Relaxed structures: Ba3Tb2O5Cl2

In Ba3Tb2O5Cl2, one Tb atom in 4 was replaced by Ti, Sr or Lu. All runs used one cell of 24 atoms, in which the atoms and the lattice relaxed.

Sr substituting for Tb in Ba3Tb2O5Cl2 (I4/mmm), 1 in 4, spin-polarized, relaxed in PBEsol:
24
Lattice="-4.4215 4.4215 0 -4.4224 -4.4224 0 -2.2112 -2.2112 12.3785" pbc="T T T"
O -2.211 -2.211 0.036
O -6.633 -2.212 0.119
Tb -6.633 -2.212 2.171
Tb -2.211 -2.211 2.156
O -4.415 -2.216 2.458
O -6.637 0.007 2.458
O -2.207 -0.008 2.458
O -4.429 2.215 2.458
Ba -4.422 0 4.039
Ba -4.422 -4.422 4.055
Cl -6.633 -2.212 5.098
Cl -2.211 -2.211 5.079
Cl -4.422 0 7.207
Cl -4.422 -4.422 7.271
Ba -6.633 -2.212 8.359
Ba -2.211 -2.211 8.366
O -6.524 -4.419 9.943
O -4.426 -2.321 9.943
O -8.841 -2.103 9.943
O -6.742 -0.004 9.943
Sr -4.422 0 10.191
Tb -4.422 -4.422 10.263
Ba -6.633 -2.212 12.243
Ba -2.211 -2.211 12.287

Lu substituting for Tb in Ba3Tb2O5Cl2 (I4/mmm), 1 in 4, spin-polarized, relaxed in PBEsol:
24
Lattice="-4.3798 4.3798 0 -4.3799 -4.3799 0 -2.1899 -2.1899 12.3312" pbc="T T T"
Tb -6.57 -2.19 2.1
Tb -2.19 -2.19 2.118
O -4.382 -2.189 2.43
O -6.569 -0.002 2.43
O -2.191 0.002 2.43
O -4.378 2.189 2.43
Ba -4.38 -4.38 3.999
Ba -4.38 0 4.007
Cl -6.57 -2.19 5.092
Cl -2.19 -2.19 5.096
Cl -4.38 -4.38 7.272
Cl -4.38 0 7.299
Ba -6.57 -2.19 8.324
Ba -2.19 -2.19 8.324
O -6.597 -4.381 9.945
O -8.761 -2.217 9.945
O -4.379 -2.163 9.945
O -6.542 0.001 9.945
Tb -4.38 -4.38 10.187
Lu -4.38 0 10.212
O -4.38 -4.38 12.311
Ba -6.57 -2.19 12.262
Ba -2.19 -2.19 12.25
O -4.38 0 12.284

Lu substituting for Tb in Ba3Tb2O5Cl2 (I4/mmm), 1 in 4, spin-polarized, relaxed in r2SCAN:
24
Lattice="-4.4199 4.4199 0 -4.4192 -4.4192 0 -2.2096 -2.2096 12.4644" pbc="T T T"
Tb -6.629 -2.209 2.109
Tb -2.21 -2.21 2.128
O -4.421 -2.208 2.428
O -6.628 -0.001 2.428
O -2.211 0.002 2.428
O -4.418 2.209 2.428
Ba -4.419 -4.419 4.026
Ba -4.42 0 4.035
Cl -6.629 -2.209 5.14
Cl -2.21 -2.21 5.144
Cl -4.419 -4.419 7.356
Cl -4.42 0 7.382
Ba -6.629 -2.209 8.432
Ba -2.21 -2.21 8.432
O -6.659 -4.42 10.074
O -8.84 -2.239 10.074
O -4.419 -2.179 10.074
O -6.599 0.001 10.074
Tb -4.419 -4.419 10.312
Lu -4.42 0 10.339
O -4.419 -4.419 12.444
Ba -6.629 -2.209 12.405
Ba -2.21 -2.21 12.394
O -4.42 0 12.416
